Relaxed structures: CoSi2

A uniaxial stress strained CoSi2 along [111]. Positive strain is tensile. The atoms and the rest of the lattice relaxed, so that the only stress is the imposed one.

CoSi2 (Fm-3m), -0.5% uniaxial strain along [111], relaxed in PBEsol (VASP):
{"group": "R-3m", "cell": {"a": 3.762, "c": 9.156}, "sites": [["Co", "3a", 0, 0, 0], ["Si", "6c", 0, 0, 0.2506]]}

CoSi2 (Fm-3m), -0.5% uniaxial strain along [111], relaxed in PBE (our DFT code):
{"group": "R-3m", "cell": {"a": 3.795, "c": 9.236}, "sites": [["Co", "3a", 0, 0, 0], ["Si", "6c", 0, 0, 0.2506]]}

CoSi2 (Fm-3m), -0.5% uniaxial strain along [111], relaxed in r2SCAN (our DFT code):
{"group": "R-3m", "cell": {"a": 3.763, "c": 9.159}, "sites": [["Co", "3a", 0, 0, 0], ["Si", "6c", 0, 0, 0.2506]]}

CoSi2 (Fm-3m), -0.5% uniaxial strain along [111], relaxed in LDA (SIESTA):
{"group": "R-3m", "cell": {"a": 3.743, "c": 9.11}, "sites": [["Co", "3a", 0, 0, 0], ["Si", "6c", 0, 0, 0.2506]]}

CoSi2 (Fm-3m), +0.5% uniaxial strain along [111], relaxed in PBEsol (VASP):
{"group": "R-3m", "cell": {"a": 3.751, "c": 9.248}, "sites": [["Co", "3a", 0, 0, 0], ["Si", "6c", 0, 0, 0.2494]]}

CoSi2 (Fm-3m), +0.5% uniaxial strain along [111], relaxed in PBE (our DFT code):
{"group": "R-3m", "cell": {"a": 3.784, "c": 9.329}, "sites": [["Co", "3a", 0, 0, 0], ["Si", "6c", 0, 0, 0.2494]]}

CoSi2 (Fm-3m), +0.5% uniaxial strain along [111], relaxed in r2SCAN (our DFT code):
{"group": "R-3m", "cell": {"a": 3.753, "c": 9.251}, "sites": [["Co", "3a", 0, 0, 0], ["Si", "6c", 0, 0, 0.2494]]}

CoSi2 (Fm-3m), +0.5% uniaxial strain along [111], relaxed in LDA (SIESTA):
{"group": "R-3m", "cell": {"a": 3.733, "c": 9.202}, "sites": [["Co", "3a", 0, 0, 0], ["Si", "6c", 0, 0, 0.2494]]}

CoSi2 (Fm-3m), +1% uniaxial strain along [111], relaxed in PBEsol (VASP):
{"group": "R-3m", "cell": {"a": 3.746, "c": 9.294}, "sites": [["Co", "3a", 0, 0, 0], ["Si", "6c", 0, 0, 0.2488]]}

CoSi2 (Fm-3m), +1% uniaxial strain along [111], relaxed in r2SCAN (our DFT code):
{"group": "R-3m", "cell": {"a": 3.747, "c": 9.297}, "sites": [["Co", "3a", 0, 0, 0], ["Si", "6c", 0, 0, 0.2487]]}

CoSi2 (Fm-3m), +1% uniaxial strain along [111], relaxed in LDA (SIESTA):
{"group": "R-3m", "cell": {"a": 3.728, "c": 9.248}, "sites": [["Co", "3a", 0, 0, 0], ["Si", "6c", 0, 0, 0.2488]]}

CoSi2 (Fm-3m), +1% uniaxial strain along [111], other dimensions held, relaxed in PBEsol (VASP):
{"group": "R-3m", "cell": {"a": 3.757, "c": 9.294}, "sites": [["Co", "3a", 0, 0, 0], ["Si", "6c", 0, 0, 0.2491]]}

CoSi2 (Fm-3m), +1% uniaxial strain along [111], other dimensions held, relaxed in PBE (our DFT code):
{"group": "R-3m", "cell": {"a": 3.79, "c": 9.375}, "sites": [["Co", "3a", 0, 0, 0], ["Si", "6c", 0, 0, 0.249]]}

CoSi2 (Fm-3m), +1% uniaxial strain along [111], other dimensions held, relaxed in r2SCAN (our DFT code):
{"group": "R-3m", "cell": {"a": 3.758, "c": 9.297}, "sites": [["Co", "3a", 0, 0, 0], ["Si", "6c", 0, 0, 0.249]]}

CoSi2 (Fm-3m), +1% uniaxial strain along [111], other dimensions held, relaxed in LDA (SIESTA):
{"group": "R-3m", "cell": {"a": 3.738, "c": 9.248}, "sites": [["Co", "3a", 0, 0, 0], ["Si", "6c", 0, 0, 0.2491]]}
